Magnetic moments of ErCrTaO6 (C2)

The starting structure is that of LaTiTaO6 (C2), with La replaced by Er, and Ti replaced by Cr.

VASP relaxed the atoms and the lattice in PBE+U, with PBE PAW potentials (O, Cr_pv, Er_3, Ta_pv), a 520 eV cutoff, Gaussian smearing of 0.05 eV, U = 3.7 eV on Cr d and 4×4×5 k-points along the computed cell's own vectors. r2SCAN was run once at that geometry, with no U, from the same starting spins. Its potential for Cr has the 3p shell in the core. The spins are collinear and spin–orbit coupling is left out, so no moment has an orbital part. An atom's moment is the part within a sphere round it, so the atoms' moments needn't add up to the cell's. In a test, such moments on V to Ni lay typically 0.2 to 0.4 μB from measured ordered moments. In a test, a search of spin orders like the one below ended with antiparallel spins for three in four known antiferromagnets, and with parallel ones for seven in eight ferromagnets.

Computing times, on virtual CPUs of a shared Intel Xeon server
Method | k-points | Work | Runs | Total CPU time
PBE+U (VASP) | 4×4×5 | 1 cell of 18 atoms, relaxed | 3 | 88 min
r2SCAN (VASP) | 4×4×5 | 1 cell of 18 atoms, fixed geometry | 1 | 38 min
A total includes any relaxation, mostly from another method's geometry, and further runs for band edges, spin states, other properties or references, whose cells and meshes can differ.

The 4f electrons of Er are frozen in the core, as in Er³⁺, so no computed moment includes theirs. By Hund's rules the free ion has 9 μB, from spin and orbit together, and a crystal's field can lower that. The PBE+U formation energy is against the pure elements, each relaxed by the same method but with no U on Cr. It includes the fitted corrections of Wang et al. (2021) that the Materials Project uses: −0.687 eV for each O and −1.999 eV for each Cr. In a test on known compounds, such values lay typically 0.05 eV per atom from measured enthalpies, and over 0.18 in one case of ten. It doesn't show whether the crystal is stable against other compounds.

The crystal is monoclinic, C2 (No. 5), with a = 10.968 Å, b = 8.931 Å, c = 5.129 Å, β = 117.6°. These and the sites are of the conventional cell, and the computed one has 18 atoms.

Element | Site | Position | Spin moment in PBE+U, without the 4f electrons of Er (μB) | Spin moment in r2SCAN, without the 4f electrons of Er (μB)
O | 4c | 0.1408, 0.7434, 0.0021 | −0.06 | −0.06
O | 4c | 0.1353, 0.2482, 0.4923 | 0.00 | 0.02
O | 4c | 0.3593, 0.4321, 0.5350 | −0.02 | −0.02
O | 4c | 0.3598, 0.5693, 0.0513 | −0.06 | −0.06
O | 4c | 0.3599, 0.0772, 0.5405 | −0.02 | −0.02
O | 4c | 0.3625, 0.9264, 0.0368 | −0.01 | 0.00
Cr | 4c | 0.2502, 0.5852, 0.2415 | 2.12 | 2.07
Er | 2b | 0, 0.7573, 1/2 | 0.01 | 0.02
Er | 2a | 0, 0.2467, 0 | 0.02 | 0.03
Ta | 4c | 0.2404, 0.4162, 0.7338 | 0.02 | 0.02

Property | Method and value
Net spin moment of the 18-atom cell, without the 4f electrons of Er | PBE+U gives 4.00 μB, r2SCAN gives 3.99 μB
Formation energy | PBE+U gives −3.129 eV/atom
Volume | PBE+U gives 12.37 Å³ per atom

In PBE+U the state given has parallel spins, and a gap at the computed k-points. Its spins started with sizes of 4 μB on Cr. The crystal was first relaxed from a start with parallel spins, and one other pattern of signs was then tried at that geometry. The first state is the one given. The other had antiparallel spins that cancel, and lay 3 meV per atom of Cr above it. So small a difference leaves the true order open. The relaxation kept the symmetry of the atoms and their starting spins. Any distortions of under 0.02 Å were then averaged out.